PbSnSSe (R3m)

The starting structure is that of PbS (Fm-3m), with 1/2 of the Pb replaced by Sn and 1/2 of the S replaced by Se in one ordered arrangement.

Structure relaxed by PBEsol in our DFT code. Also run on that structure: the hybrid HSEsol (our DFT code) and SCAN (VASP). Relaxed separately: the machine-learned potential PET-OMAD-S.

Computing times, on virtual CPUs of a shared Intel Xeon (Granite Rapids) server
Method | k-points | One run
PBEsol (our DFT code) | 11×11×11 | 2.3 min on 1 CPU
SCAN (VASP) | 11×11×11 | not given
HSEsol (our DFT code) | 6×6×6 | 2.6 min on 2 CPUs
PET-OMAD-S | n/a | under 1 s on 1 CPU
One run is the wall time to compute the 4-atom cell from scratch, at fixed geometry with those k-points, plus any analysis of its bands, orbitals and charges, which differs between methods.

The HSEsol k-mesh misses a band edge, which was reached by a step of 0.26 eV along the PBEsol bands. Spin-orbit coupling is left out of the properties listed below, though the crystal holds Pb. The formation energy's elemental references include the S8 molecule.

The crystal is trigonal (R3m). Its primitive cell in POSCAR format:
PbSnSSe
1.0
2.0945 1.2093 6.8429
-2.0945 1.2093 6.8429
0 -2.4185 6.8429
S Se Sn Pb
1 1 1 1
Direct
0.253 0.253 0.253
0.7472 0.7472 0.7472
0.9965 0.9965 0.9965
0.5033 0.5033 0.5033

Sn has 3 S at 2.89 and 3 Se at 2.97 Å; Pb has 3 S at 2.96 and 3 Se at 3.04 Å.

Property | Method and value
Band gap (eV) | HSEsol gives 0.00, SCAN gives 0.07
Formation energy (eV/atom) | PBEsol gives −0.498, PET-OMAD-S gives −0.493
Volume per atom (Å³) | PBEsol gives 26.00, PET-OMAD-S gives 25.98
Bulk modulus (GPa) | PET-OMAD-S gives 53
Shear modulus (GPa) | PET-OMAD-S gives 25
Debye temperature from elasticity (K) | PET-OMAD-S gives 211
Highest TO phonon at Γ (cm⁻¹) | PBEsol gives 185, PET-OMAD-S gives 183

The polar vibrations of monochalcogenides of Ge, Sn or Pb are sensitive to the pseudopotential, the basis and, with a narrow gap or none, the k-mesh. Under one functional, two programs can differ on them by tens of cm⁻¹, and even on whether the cell is stable, so a difference between methods needn't come from the functional. At 0 K, PBEsol finds no imaginary vibration at the zone centre.